Relaxed structures: HfZrCu2Si4

One point defect at a time was put into HfZrCu2Si4: Si vacancy (site 3 of 3); Si-on-Cu antisite; N interstitial. The perfect cell has 32 atoms. Its lattice was held, and the atoms relaxed.

A neutral Si vacancy (site 3 of 3) in HfZrCu2Si4 (P4mm), 32-atom cell, relaxed in PBE (VASP):
{"group": "Imm2", "cell": {"a": 7.4, "b": 7.4, "c": 18.072}, "sites": [["Cu", "2a", 0, 0, 0.0011], ["Cu", "2a", 0, 0, 0.5007], ["Cu", "2b", 0, 0.5, 0.0007], ["Cu", "2b", 0, 0.5, 0.5008], ["Cu", "8e", 0.2491, 0.2497, 0.0009], ["Hf", "4c", 0.2439, 0, 0.6322], ["Hf", "4c", 0.2485, 0, 0.1314], ["Si", "2a", 0, 0, 0.2481], ["Si", "2a", 0, 0, 0.7498], ["Si", "2b", 0, 0.5, 0.7486], ["Si", "4c", 0.2473, 0.5, 0.4133], ["Si", "4c", 0.2488, 0.5, 0.9138], ["Si", "4d", 0, 0.2515, 0.5875], ["Si", "4d", 0, 0.2535, 0.0891], ["Si", "8e", 0.2476, 0.2528, 0.7486], ["Zr", "4d", 0, 0.2442, 0.367], ["Zr", "4d", 0, 0.2487, 0.8674]]}

A neutral Si-on-Cu antisite in HfZrCu2Si4 (P4mm), 32-atom cell, relaxed in PBE (VASP):
32
Lattice="0 -7.4002 0 7.4002 0 0 -3.7001 -3.7001 9.0361" pbc="T T T"
Cu 0 -5.55 0.046
Cu 3.7 -5.55 0.015
Cu 1.811 -3.661 0.015
Cu 5.589 -3.661 0.015
Si 0 -1.85 0.003
Cu 1.811 -0.039 0.015
Cu 5.589 -0.039 0.015
Si 3.7 -7.415 1.553
Si 3.7 -3.685 1.553
Si 0 -7.368 1.697
Si 0 -3.732 1.697
Hf 1.883 -5.55 2.386
Hf 5.517 -5.55 2.386
Hf 1.836 -1.85 2.393
Hf 5.565 -1.85 2.393
Si 1.846 -7.396 4.498
Si 5.554 -7.396 4.498
Si 0 -5.55 4.496
Si 3.7 -5.55 4.493
Si 1.846 -3.705 4.498
Si 5.554 -3.705 4.498
Si 0 -1.85 4.505
Si 3.7 -1.85 4.497
Zr 0 -7.43 6.633
Zr 3.7 -7.388 6.627
Zr 0 -3.671 6.633
Zr 3.7 -3.713 6.627
Si -1.815 -5.55 7.369
Si 1.815 -5.55 7.369
Si -1.863 -9.25 7.513
Si 1.863 -9.25 7.513
Cu 0 -5.55 9.024

A neutral N interstitial in HfZrCu2Si4 (P4mm), 32-atom cell, relaxed in PBE (VASP):
33
Lattice="0 -7.4002 0 7.4002 0 0 -3.7001 -3.7001 9.0361" pbc="T T T"
Cu 0 -5.55 0.016
Cu 0 -1.85 0.025
Cu 1.897 -7.424 0.083
Cu 5.504 -7.424 0.083
Cu 3.7 -5.55 0.075
Cu 1.897 -3.676 0.083
Cu 5.504 -3.676 0.083
Si 0 -7.322 1.547
Si 0 -3.778 1.547
Si 3.7 -7.489 1.681
Si 3.7 -3.611 1.681
Hf 1.885 -5.55 2.468
Hf 5.515 -5.55 2.468
Hf 1.62 -1.85 2.464
Hf 5.78 -1.85 2.464
N 3.7 -1.85 2.729
Si 0 -5.55 4.547
Si 3.7 -9.25 4.6
Si -1.816 -7.365 4.582
Si 1.816 -7.365 4.582
Si 3.7 -5.55 4.579
Si -1.816 -3.736 4.582
Si 1.816 -3.736 4.582
Si 0 -9.25 4.651
Zr 0 -7.389 6.686
Zr 3.7 -7.41 6.671
Zr 0 -3.711 6.686
Zr 3.7 -3.69 6.671
Si -1.827 -9.25 7.549
Si 1.827 -9.25 7.549
Si -1.868 -5.55 7.488
Si 1.868 -5.55 7.488
Cu 0 -5.55 8.979
